BaCaZn (I4mm)

The starting structure is a calculated one from the Open Quantum Materials Database.

How was it computed?
Our DFT code relaxed the cell in r2SCAN, with our DFT code's soft PAW datasets, plane waves to 500 eV, Gaussian smearing of 0.1 eV. A copy was also relaxed with PBEsol (our DFT code).

Computing times, on virtual CPUs of a shared AMD EPYC server
Method | k-points | One run
r2SCAN (our DFT code) | 9×9×9 | 35 s on 1 CPU
PBEsol (our DFT code) | 9×9×9 | 22 s on 1 CPU
r2SCAN+SOC (VASP) | 9×9×9 | not given
rMS-RPBEl (VASP) | 9×9×9 | not given
HSE06 (our DFT code) | 7×7×7 | 85 s on 2 CPUs
HISS+SOC (our DFT code) | 7×7×7 | 2.8 min on 8 CPUs
One run is the wall time to compute the 3-atom cell from scratch, at fixed geometry with those k-points, plus any analysis of its bands, orbitals and charges, which differs between methods.

The plasma energy is the unscreened one, from the bands' slopes on the Fermi surface, which was sampled on a fine grid of its own, and not on the k-mesh. It is not the plasmon's energy, which is shifted by transitions between bands. Among metals that have been measured, Drude fits to optical data mostly come within 10% of such values for simple and noble metals. They are up to about 40% lower for transition metals and their compounds, and lower still for strongly correlated ones. The mean over directions is a root mean square. The resistivity is only the part that phonons cause in a perfect, ordered crystal, by the Boltzmann equation with harmonic phonons and no thermal expansion. In tests, half of 74 compounds measured 1.1 to 2 times r2SCAN's value, or 1.2 to 2.1 times PBEsol's, in part from their defects. A quarter measured more, carbides often several times as much, and a few about a third less than was computed. The mean over directions is the inverse of the mean conductivity, and is near a polycrystal's value.

Where are the atoms?
Tetragonal, I4mm (No. 107), with a = 3.916 Å, c = 14.161 Å
Ca 2a (0, 0, 0.7351)
Zn 2a (0, 0, 0.3445)
Ba 2a (0, 0, 0.9961)

What is known of its stability?
At 0 K, r2SCAN finds no imaginary vibration in a supercell of 192 atoms.

What does the calculation predict?
Property | Method and value
Formation energy (eV/atom) | r2SCAN gives −0.134, PBEsol gives −0.120
Volume per atom (Å³) | r2SCAN gives 36.20, PBEsol gives 33.95
Resistivity from phonons at 300 K (mean over directions), in μΩ cm | r2SCAN gives 52.0, PBEsol gives 42.8
Drude plasma energy (mean over directions), in eV | r2SCAN gives 3.47, PBEsol gives 3.60

It has no band gap in r2SCAN. It has none in HSE06 or HISS+SOC either.